Computed properties of Hg2Ga2Se3Te (P3m1)

This crystal was built from In2Ga2Se3Te (P3m1; itself made from GaSe by substitution) by replacing In by Hg.

Method
Structure relaxed by PBE+D3(BJ) in the program GPAW.

Computing times, on virtual CPUs of a shared server
Method | k-points | One run
PBE+D3(BJ) (GPAW) | 12×12×3 | 2 min on 4 CPUs
One run is the wall time to compute the 8-atom cell from scratch, at fixed geometry with those k-points, plus any analysis of its bands, orbitals and charges, which differs between methods.

A machine-learned potential finds that this structure, once disturbed, distorts and gains at least 13 meV per atom. The density of states is a broadened average over interpolated bands, and can be 20% or more from the value at the Fermi level itself.

Structure
data_Hg2Ga2Se3Te
_symmetry_space_group_name_H-M 'P3m1'
_symmetry_Int_Tables_number 156
_cell_length_a 4.013
_cell_length_b 4.013
_cell_length_c 15.484
_cell_angle_alpha 90
_cell_angle_beta 90
_cell_angle_gamma 120
loop_
_atom_site_label
_atom_site_fract_x
_atom_site_fract_y
_atom_site_fract_z
Ga1 0.3333 0.6667 0.0885
Ga2 0 0 0.58
Se1 0 0 0.8382
Se2 0 0 0.1574
Se3 0.6667 0.3333 0.3309
Hg1 0.3333 0.6667 0.9233
Hg2 0 0 0.4152
Te1 0.6667 0.3333 0.6665

Properties
Formation energy (eV/atom): PBE+D3(BJ) gives −0.120
Volume per atom (Å³): PBE+D3(BJ) gives 26.99
Density of states at E_F (states/eV per atom): PBE+D3(BJ) gives 0.52

It has no band gap in PBE+D3(BJ). Local-orbital LDA in the program SIESTA disagrees on the volume per atom, giving 24.59 Å³.